Relaxed structures: CdIn2O4

Biaxial strain was applied to CdIn2O4 in the (001) plane. Positive strain is tensile. The atoms and the rest of the lattice relaxed, so that the only stress is the imposed one.

CdIn2O4 (Fd-3m), +0.8% biaxial strain in the (001) plane, relaxed in PBE (VASP):
{"group": "I4_1/amd", "origin": 2, "cell": {"a": 6.652, "c": 9.234}, "sites": [["Cd", "4a", 0, 0.25, 0.875], ["In", "8d", 0, 0, 0.5], ["O", "16h", 0, 0.0283, 0.2615]]}

CdIn2O4 (Fd-3m), +1.6% biaxial strain in the (001) plane, relaxed in PBE (VASP):
{"group": "I4_1/amd", "origin": 2, "cell": {"a": 6.704, "c": 9.137}, "sites": [["Cd", "4a", 0, 0.25, 0.875], ["In", "8d", 0, 0, 0.5], ["O", "16h", 0, 0.0301, 0.2598]]}

CdIn2O4 (Fd-3m), +2.4% biaxial strain in the (001) plane, relaxed in PBE (VASP):
{"group": "I4_1/amd", "origin": 2, "cell": {"a": 6.757, "c": 9.04}, "sites": [["Cd", "4a", 0, 0.25, 0.875], ["In", "8d", 0, 0, 0.5], ["O", "16h", 0, 0.0318, 0.258]]}

CdIn2O4 (Fd-3m), +2.4% biaxial strain in the (001) plane, other dimensions held, relaxed in PBE (VASP):
{"group": "I4_1/amd", "origin": 2, "cell": {"a": 6.757, "c": 9.332}, "sites": [["Cd", "4a", 0, 0.25, 0.875], ["In", "8d", 0, 0, 0.5], ["O", "16h", 0, 0.0296, 0.262]]}
